Relaxed structures: IrNiSi4

Films of IrNiSi4 with (11-20) faces were cut to different thicknesses. Each has the bulk's composition, and bare surfaces. Indices refer to the conventional cell of the ordered crystal (R-3m). On the cubic axes of the simpler crystal in which Ni and Ir aren't told apart, (11-20) is of the type {110}. The in-plane lattice was held at the bulk's, and all atoms relaxed.

The (11-20) surface of IrNiSi4 (R-3m), 3.9 Å film, relaxed in r2SCAN (VASP):
12
Lattice="6.7949 0.0037 0 -2.2608 6.3955 0 0 0 14.9593" pbc="T T F"
Ni -1.13 3.198 6.442
Ir 3.397 0.002 6.618
Si 5.794 0.802 6.563
Si 3.578 2.382 6.598
Si 0.956 4.017 6.598
Si -1.26 5.597 6.563
Ir 2.267 3.2 8.341
Si 2.086 0.819 8.362
Si -0.13 2.399 8.396
Si 4.664 4 8.396
Si 2.448 5.58 8.362
Ni 0 0 8.517

The (11-20) surface of IrNiSi4 (R-3m), 3.9 Å film, relaxed in PBEsol (GPAW):
12
Lattice="6.798 0.0012 0 -2.2642 6.4053 0 0 0 14.9593" pbc="T T F"
Ni -1.132 3.203 6.447
Si 5.792 0.809 6.55
Si -1.258 5.597 6.55
Ir 3.399 0.001 6.619
Si 3.578 2.383 6.594
Si 0.956 4.023 6.594
Ir 2.267 3.203 8.34
Si 2.088 0.821 8.365
Si -0.126 2.395 8.41
Si 4.66 4.012 8.41
Si 2.446 5.586 8.365
Ni 0 0 8.513

The (11-20) surface of IrNiSi4 (R-3m), 5.9 Å film, relaxed in r2SCAN (VASP):
18
Lattice="6.7949 0.0037 0 -2.2608 6.3955 0 0 0 16.9187" pbc="T T F"
Si 3.542 2.398 6.54
Si 0.992 4.001 6.54
Ir 3.397 0.002 6.553
Si 5.716 0.837 6.553
Ni -1.13 3.198 6.627
Si -1.182 5.562 6.553
Ni 0 0 8.459
Si 2.201 0.746 8.459
Si -0.05 2.334 8.459
Ir 2.267 3.2 8.459
Si 4.585 4.065 8.459
Si 2.333 5.653 8.459
Ni -1.13 3.198 10.291
Ir 3.397 0.002 10.366
Si 5.716 0.837 10.365
Si 3.542 2.398 10.378
Si 0.992 4.001 10.378
Si -1.182 5.562 10.365

The (11-20) surface of IrNiSi4 (R-3m), 5.9 Å film, relaxed in PBEsol (GPAW):
18
Lattice="6.798 0.0012 0 -2.2642 6.4053 0 0 0 16.9187" pbc="T T F"
Si 5.716 0.837 6.544
Si 3.534 2.401 6.533
Si 1 4.005 6.533
Si -1.182 5.57 6.544
Ir 3.399 0.001 6.551
Ni -1.132 3.203 6.62
Ni 0 0 8.459
Si 2.205 0.748 8.459
Si -0.055 2.34 8.459
Ir 2.267 3.203 8.459
Si 4.588 4.067 8.459
Si 2.329 5.658 8.459
Ni -1.132 3.203 10.299
Ir 3.399 0.001 10.368
Si 5.716 0.837 10.375
Si 3.534 2.401 10.386
Si 1 4.005 10.386
Si -1.182 5.57 10.375

The (11-20) surface of IrNiSi4 (R-3m), 7.8 Å film, relaxed in r2SCAN (VASP):
24
Lattice="6.7949 0.0037 0 -2.2608 6.3955 0 0 0 18.878" pbc="T T F"
Ir 3.397 0.002 6.448
Si 3.385 2.472 6.437
Si 1.149 3.927 6.437
Ni -1.13 3.198 6.546
Si 5.784 0.761 6.559
Si -1.249 5.638 6.559
Si 2.232 0.744 8.372
Si -0.055 2.364 8.416
Si 4.589 4.036 8.416
Si 2.302 5.655 8.372
Ir 2.267 3.2 8.517
Ni 0 0 8.568
Ni -1.13 3.198 10.31
Ir 3.397 0.002 10.361
Si 5.72 0.838 10.462
Si 3.432 2.458 10.506
Si 1.102 3.942 10.506
Si -1.186 5.561 10.462
Ni 0 0 12.332
Si -0.119 2.441 12.319
Si 4.653 3.959 12.319
Si 2.28 0.73 12.441
Ir 2.267 3.2 12.43
Si 2.254 5.67 12.441

The (11-20) surface of IrNiSi4 (R-3m), 7.8 Å film, relaxed in PBEsol (GPAW):
24
Lattice="6.798 0.0012 0 -2.2642 6.4053 0 0 0 18.878" pbc="T T F"
Si 3.424 2.458 6.438
Si 1.11 3.949 6.438
Ir 3.399 0.001 6.474
Ni -1.132 3.203 6.537
Si 5.774 0.773 6.554
Si -1.24 5.633 6.554
Si 2.23 0.751 8.397
Si -0.054 2.368 8.415
Si 4.588 4.039 8.415
Si 2.303 5.656 8.397
Ir 2.267 3.203 8.484
Ni 0 0 8.567
Ni -1.132 3.203 10.311
Ir 3.399 0.001 10.394
Si 5.72 0.836 10.463
Si 3.435 2.453 10.481
Si 1.098 3.953 10.481
Si -1.186 5.57 10.463
Ni 0 0 12.341
Si -0.108 2.431 12.324
Si 4.642 3.976 12.324
Si 2.242 0.746 12.44
Ir 2.267 3.203 12.404
Si 2.292 5.66 12.44
